Relaxed structures: Ga6Al2N7P

One point defect at a time was put into Ga6Al2N7P: N vacancy (site 4 of 7); P-on-N antisite (site 5 of 7); Ga vacancy (site 4 of 6). The perfect cell has 48 atoms. Its lattice was held, and the atoms relaxed.

Ga6Al2N7P (P3m1), relaxed in PBEsol:
{"group": "P3m1", "cell": {"a": 3.231, "c": 21.366}, "sites": [["Al", "1b", "1/3", "2/3", 0.2733], ["Al", "1b", "1/3", "2/3", 0.508], ["Ga", "1b", "1/3", "2/3", 0.7455], ["Ga", "1b", "1/3", "2/3", 0.9864], ["Ga", "1c", "2/3", "1/3", 0.1062], ["Ga", "1c", "2/3", "1/3", 0.3902], ["Ga", "1c", "2/3", "1/3", 0.6251], ["Ga", "1c", "2/3", "1/3", 0.8658], ["N", "1b", "1/3", "2/3", 0.4186], ["N", "1b", "1/3", "2/3", 0.6535], ["N", "1b", "1/3", "2/3", 0.8949], ["N", "1c", "2/3", "1/3", 0.0157], ["N", "1c", "2/3", "1/3", 0.2977], ["N", "1c", "2/3", "1/3", 0.5328], ["N", "1c", "2/3", "1/3", 0.7741], ["P", "1b", "1/3", "2/3", 0.1622]]}

A neutral N vacancy (site 4 of 7) in Ga6Al2N7P (P3m1), 48-atom cell, relaxed in r2SCAN:
{"group": "P31m", "cell": {"a": 5.601, "c": 21.347}, "sites": [["Al", "1a", 0, 0, 0.4917], ["Al", "1a", 0, 0, 0.7259], ["Al", "2b", "1/3", "2/3", 0.4901], ["Al", "2b", "1/3", "2/3", 0.7261], ["Ga", "1a", 0, 0, 0.0138], ["Ga", "1a", 0, 0, 0.2607], ["Ga", "2b", "1/3", "2/3", 0.0143], ["Ga", "2b", "1/3", "2/3", 0.2561], ["Ga", "3c", 0, 0.6661, 0.6086], ["Ga", "3c", 0, 0.6667, 0.8935], ["Ga", "3c", 0, 0.6685, 0.1354], ["Ga", "3c", 0, 0.6788, 0.3729], ["N", "1a", 0, 0, 0.1049], ["N", "1a", 0, 0, 0.5813], ["N", "2b", "1/3", "2/3", 0.1057], ["N", "2b", "1/3", "2/3", 0.3473], ["N", "2b", "1/3", "2/3", 0.5803], ["N", "3c", 0, 0.6663, 0.702], ["N", "3c", 0, 0.6665, 0.9842], ["N", "3c", 0, 0.6689, 0.2271], ["N", "3c", 0, 0.669, 0.4668], ["P", "1a", 0, 0, 0.838], ["P", "2b", "1/3", "2/3", 0.8381]]}

A neutral N vacancy (site 4 of 7) in Ga6Al2N7P (P3m1), 48-atom cell, relaxed in PBEsol:
{"group": "P31m", "cell": {"a": 5.597, "c": 21.366}, "sites": [["Al", "1a", 0, 0, 0.4915], ["Al", "1a", 0, 0, 0.7252], ["Al", "2b", "1/3", "2/3", 0.4897], ["Al", "2b", "1/3", "2/3", 0.7255], ["Ga", "1a", 0, 0, 0.0142], ["Ga", "1a", 0, 0, 0.2605], ["Ga", "2b", "1/3", "2/3", 0.0147], ["Ga", "2b", "1/3", "2/3", 0.2564], ["Ga", "3c", 0, 0.3197, 0.3729], ["Ga", "3c", 0, 0.3316, 0.1357], ["Ga", "3c", 0, 0.3332, 0.8941], ["Ga", "3c", 0, 0.3341, 0.6083], ["N", "1a", 0, 0, 0.1053], ["N", "1a", 0, 0, 0.5813], ["N", "2b", "1/3", "2/3", 0.1061], ["N", "2b", "1/3", "2/3", 0.3475], ["N", "2b", "1/3", "2/3", 0.58], ["N", "3c", 0, 0.3309, 0.4666], ["N", "3c", 0, 0.3312, 0.2274], ["N", "3c", 0, 0.3335, 0.9845], ["N", "3c", 0, 0.3338, 0.7016], ["P", "1a", 0, 0, 0.8374], ["P", "2b", "1/3", "2/3", 0.8376]]}

A neutral P-on-N antisite (site 5 of 7) in Ga6Al2N7P (P3m1), 48-atom cell, relaxed in r2SCAN:
{"group": "P31m", "cell": {"a": 5.601, "c": 21.347}, "sites": [["Al", "3c", 0, 0.3358, 0.489], ["Al", "3c", 0, 0.3926, 0.7326], ["Ga", "1a", 0, 0, 0.135], ["Ga", "1a", 0, 0, 0.3732], ["Ga", "1a", 0, 0, 0.6025], ["Ga", "1a", 0, 0, 0.891], ["Ga", "2b", "1/3", "2/3", 0.1342], ["Ga", "2b", "1/3", "2/3", 0.3727], ["Ga", "2b", "1/3", "2/3", 0.6072], ["Ga", "2b", "1/3", "2/3", 0.8989], ["Ga", "3c", 0, 0.3301, 0.0151], ["Ga", "3c", 0, 0.3334, 0.2536], ["N", "1a", 0, 0, 0.2259], ["N", "1a", 0, 0, 0.4652], ["N", "1a", 0, 0, 0.9832], ["N", "2b", "1/3", "2/3", 0.2255], ["N", "2b", "1/3", "2/3", 0.464], ["N", "2b", "1/3", "2/3", 0.7007], ["N", "2b", "1/3", "2/3", 0.9883], ["N", "3c", 0, 0.332, 0.1061], ["N", "3c", 0, 0.333, 0.345], ["N", "3c", 0, 0.3385, 0.5773], ["P", "1a", 0, 0, 0.7089], ["P", "3c", 0, 0.3456, 0.8419]]}

A neutral P-on-N antisite (site 5 of 7) in Ga6Al2N7P (P3m1), 48-atom cell, relaxed in PBEsol:
{"group": "P31m", "cell": {"a": 5.597, "c": 21.366}, "sites": [["Al", "3c", 0, 0.6037, 0.7322], ["Al", "3c", 0, 0.6649, 0.4888], ["Ga", "1a", 0, 0, 0.1353], ["Ga", "1a", 0, 0, 0.3731], ["Ga", "1a", 0, 0, 0.6033], ["Ga", "1a", 0, 0, 0.8911], ["Ga", "2b", "1/3", "2/3", 0.1345], ["Ga", "2b", "1/3", "2/3", 0.3727], ["Ga", "2b", "1/3", "2/3", 0.6066], ["Ga", "2b", "1/3", "2/3", 0.8996], ["Ga", "3c", 0, 0.6665, 0.2538], ["Ga", "3c", 0, 0.6703, 0.0155], ["N", "1a", 0, 0, 0.2261], ["N", "1a", 0, 0, 0.4649], ["N", "1a", 0, 0, 0.9832], ["N", "2b", "1/3", "2/3", 0.2256], ["N", "2b", "1/3", "2/3", 0.464], ["N", "2b", "1/3", "2/3", 0.6994], ["N", "2b", "1/3", "2/3", 0.9888], ["N", "3c", 0, 0.6625, 0.5773], ["N", "3c", 0, 0.6669, 0.345], ["N", "3c", 0, 0.6681, 0.1063], ["P", "1a", 0, 0, 0.7103], ["P", "3c", 0, 0.6532, 0.8413]]}

A neutral Ga vacancy (site 4 of 6) in Ga6Al2N7P (P3m1), 48-atom cell, relaxed in r2SCAN:
{"group": "P31m", "cell": {"a": 5.601, "c": 21.347}, "sites": [["Al", "3c", 0, 0.3204, 0.6853], ["Al", "3c", 0, 0.3239, 0.4986], ["Ga", "1a", 0, 0, 0.1397], ["Ga", "1a", 0, 0, 0.3793], ["Ga", "1a", 0, 0, 0.8984], ["Ga", "2b", "1/3", "2/3", 0.1395], ["Ga", "2b", "1/3", "2/3", 0.381], ["Ga", "2b", "1/3", "2/3", 0.5984], ["Ga", "2b", "1/3", "2/3", 0.8994], ["Ga", "3c", 0, 0.3329, 0.0191], ["Ga", "3c", 0, 0.334, 0.2599], ["N", "1a", 0, 0, 0.2302], ["N", "1a", 0, 0, 0.4694], ["N", "1a", 0, 0, 0.7031], ["N", "1a", 0, 0, 0.989], ["N", "2b", "1/3", "2/3", 0.2298], ["N", "2b", "1/3", "2/3", 0.4718], ["N", "2b", "1/3", "2/3", 0.6923], ["N", "2b", "1/3", "2/3", 0.9897], ["N", "3c", 0, 0.333, 0.1095], ["N", "3c", 0, 0.3342, 0.3503], ["N", "3c", 0, 0.3378, 0.5853], ["P", "3c", 0, 0.3351, 0.8344]]}

A neutral Ga vacancy (site 4 of 6) in Ga6Al2N7P (P3m1), 48-atom cell, relaxed in PBEsol:
{"group": "P31m", "cell": {"a": 5.597, "c": 21.366}, "sites": [["Al", "3c", 0, 0.6762, 0.4992], ["Al", "3c", 0, 0.6802, 0.687], ["Ga", "1a", 0, 0, 0.1393], ["Ga", "1a", 0, 0, 0.3794], ["Ga", "1a", 0, 0, 0.897], ["Ga", "2b", "1/3", "2/3", 0.139], ["Ga", "2b", "1/3", "2/3", 0.3812], ["Ga", "2b", "1/3", "2/3", 0.5993], ["Ga", "2b", "1/3", "2/3", 0.8984], ["Ga", "3c", 0, 0.6659, 0.2598], ["Ga", "3c", 0, 0.6673, 0.0183], ["N", "1a", 0, 0, 0.23], ["N", "1a", 0, 0, 0.4696], ["N", "1a", 0, 0, 0.7061], ["N", "1a", 0, 0, 0.9879], ["N", "2b", "1/3", "2/3", 0.2295], ["N", "2b", "1/3", "2/3", 0.4723], ["N", "2b", "1/3", "2/3", 0.6936], ["N", "2b", "1/3", "2/3", 0.9889], ["N", "3c", 0, 0.6652, 0.5865], ["N", "3c", 0, 0.6656, 0.3504], ["N", "3c", 0, 0.6671, 0.109], ["P", "3c", 0, 0.6641, 0.8321]]}
